Relaxed structures: Ga5P4Sb

Films of Ga5P4Sb with (100) faces were cut to different thicknesses. Each has the bulk's composition, and bare surfaces. Indices refer to the conventional cell of the ordered crystal (I-4m2). On the cubic axes of the simpler crystal in which P and Sb aren't told apart, (100) is of the type {110}. The in-plane lattice was held at the bulk's, and all atoms relaxed.

The (100) surface of Ga5P4Sb (I-4m2), 3.9 Å film, relaxed in PBEsol (VASP):
20
Lattice="3.9384 0 0 0 27.8449 0 0 0 14.9693" pbc="T T F"
Sb 0 20.493 3.804
Ga 1.969 19.563 5.177
Ga 0 22.436 5.538
P 0 26.619 5.813
Ga 1.969 25.434 6.186
P 0 14.77 6.319
P 1.969 23.185 6.531
Ga 0 17.023 6.662
P 1.969 18.219 7.013
Ga 1.969 14.134 7.387
Ga 0 0.211 7.582
P 0 4.296 7.957
Ga 1.969 3.101 8.308
P 0 9.263 8.438
P 1.969 0.847 8.651
Ga 0 11.511 8.783
P 1.969 12.696 9.156
Ga 1.969 8.514 9.432
Ga 0 5.641 9.793
Sb 1.969 6.57 11.165

The (100) surface of Ga5P4Sb (I-4m2), 5.9 Å film, relaxed in PBEsol (VASP):
30
Lattice="3.9384 0 0 0 27.8449 0 0 0 16.9386" pbc="T T F"
Sb 0 20.983 6.027
P 0 3.9 6.313
P 0 10.035 6.339
P 0 15.372 6.327
P 0 26.412 6.331
Ga 1.969 8.878 6.849
Ga 1.969 2.763 6.898
Ga 1.969 14.244 6.902
Ga 1.969 19.563 6.922
Ga 1.969 25.28 6.892
P 1.969 1.026 8.469
Ga 0 4.862 8.469
Sb 1.969 6.76 8.469
Ga 0 11.133 8.469
P 1.969 12.493 8.469
Ga 0 16.41 8.469
P 1.969 17.835 8.469
Ga 0 22.149 8.469
P 1.969 23.528 8.469
Ga 0 27.503 8.469
Ga 1.969 2.763 10.041
Ga 1.969 14.244 10.036
Ga 1.969 19.563 10.017
Ga 1.969 25.28 10.046
Ga 1.969 8.878 10.09
P 0 3.9 10.625
P 0 10.035 10.6
P 0 15.372 10.611
P 0 26.412 10.608
Sb 0 20.983 10.912

The (100) surface of Ga5P4Sb (I-4m2), 7.9 Å film, relaxed in PBEsol (VASP):
40
Lattice="3.9384 0 0 0 27.8449 0 0 0 18.9078" pbc="T T F"
P 0 3.827 6.004
P 0 10.176 6.135
Sb 0 20.889 6.313
P 0 26.291 6.392
P 0 15.485 6.538
Ga 1.969 8.996 6.594
Ga 1.969 2.78 6.73
Ga 1.969 14.347 7.107
Ga 1.969 25.247 7.123
Ga 1.969 19.597 7.327
Ga 0 5.166 7.943
Sb 1.969 6.842 8.057
Ga 0 11.171 8.28
Ga 0 27.645 8.328
P 1.969 1.142 8.376
P 1.969 12.497 8.509
Ga 0 16.556 8.645
Ga 0 22.241 8.614
P 1.969 23.59 8.753
P 1.969 17.886 8.891
P 0 3.963 10.017
P 0 9.667 10.155
Ga 1.969 2.634 10.262
Ga 1.969 8.318 10.294
P 0 26.419 10.398
P 0 15.064 10.531
Ga 1.969 13.722 10.58
Ga 1.969 25.093 10.628
Sb 0 20.765 10.851
Ga 1.969 19.089 10.964
Ga 0 5.675 11.581
Ga 0 0.425 11.801
Ga 0 11.325 11.785
Ga 0 16.702 12.177
Ga 0 22.918 12.314
P 1.969 1.562 12.37
P 1.969 12.368 12.516
Sb 1.969 6.967 12.595
P 1.969 24.099 12.773
P 1.969 17.75 12.904
